Magnetic moments of Na4Ti3NiO8 (R-3m)

The starting structure is that of Li4Fe3CoO8 (R-3m), with Co replaced by Ni, Li replaced by Na, and Fe replaced by Ti.

Method
VASP relaxed the atoms and the lattice in PBE+U, with PBE PAW potentials (O, Na_pv, Ti_pv, Ni_pv), a 520 eV cutoff, Gaussian smearing of 0.05 eV, U = 6.2 eV on Ni d and 5×5×5 k-points along the computed cell's own vectors. r2SCAN was run once at that geometry, with no U, from the same starting spins. The spins are collinear and spin–orbit coupling is left out, so no moment has an orbital part. An atom's moment is the part within a sphere round it, so the atoms' moments needn't add up to the cell's. In a test, such moments on V to Ni lay typically 0.2 to 0.4 μB from measured ordered moments.

Computing times, on virtual CPUs of a shared Intel Xeon server
Method | k-points | Work | Runs | Total CPU time
PBE+U (VASP) | 5×5×5 | 1 cell of 16 atoms, relaxed | 23 | 11 h
r2SCAN (VASP) | 5×5×5 | 1 cell of 16 atoms, fixed geometry | 1 | 82 min
A total includes any relaxation, mostly from another method's geometry, and further runs for band edges, spin states, other properties or references, whose cells and meshes can differ.

In a metal, r2SCAN tends to overstate moments. The PBE+U formation energy is against the pure elements, each relaxed by the same method but with no U on Ni. It includes the fitted corrections of Wang et al. (2021) that the Materials Project uses: −0.687 eV for each O and −2.541 eV for each Ni. In a test on known compounds, such values lay typically 0.05 eV per atom from measured enthalpies, and over 0.18 in one case of ten. It doesn't show whether the crystal is stable against other compounds.

Structure
The crystal is trigonal (R-3m). Its 16-atom cell in fractional coordinates:
a, b, c = 6.48, 6.48, 6.48 Å; α, β, γ = 55.78°, 55.78°, 55.78°
O 0.2626 0.2624 0.2647
O 0.7591 0.7589 0.2775
O 0.7591 0.2752 0.7612
O 0.7348 0.7345 0.7368
O 0.2754 0.7589 0.7612
O 0.2383 0.238 0.724
O 0.2383 0.7217 0.2403
O 0.7219 0.238 0.2403
Na 0.4987 0.4984 0.5008
Na 0.9987 0.9984 0.5008
Na 0.9987 0.4984 0.0008
Na 0.4987 0.9984 0.0008
Ti 0.4987 0.4984 0.0008
Ti 0.4987 0.9984 0.5008
Ti 0.9987 0.4984 0.5008
Ni 0.9987 0.9984 0.0008

Spin moments in μB, in the same order of atoms:
PBE+U: 0.00 0.03 0.03 0.00 0.03 0.03 0.03 0.03 0.00 0.00 0.00 0.00 0.57 0.57 0.57 1.77
r2SCAN: 0.00 0.05 0.05 0.00 0.05 0.05 0.05 0.05 0.00 0.00 0.00 0.00 0.60 0.60 0.60 1.65

Results
Net spin moment of the 16-atom cell: PBE+U gives 3.97 μB, r2SCAN gives 4.00 μB
Formation energy: PBE+U gives −2.594 eV/atom
Volume: PBE+U gives 10.85 Å³ per atom

In PBE+U the state given has parallel spins, and no gap or one of under 0.1 eV. Its spins started with sizes of 0.6 μB on Ti and 3 μB on Ni. The crystal was relaxed from a start with parallel spins. No other order was tried, so the true one is left open. While the symmetry was kept, the lowest of these states had partly filled d levels and no gap. So it was relaxed again with no symmetry, which lets the d orbitals fill otherwise. That lowered it by 200 meV per atom, and gave the structure and values here. The orders weren't compared again. Any distortions of under 0.02 Å were then averaged out.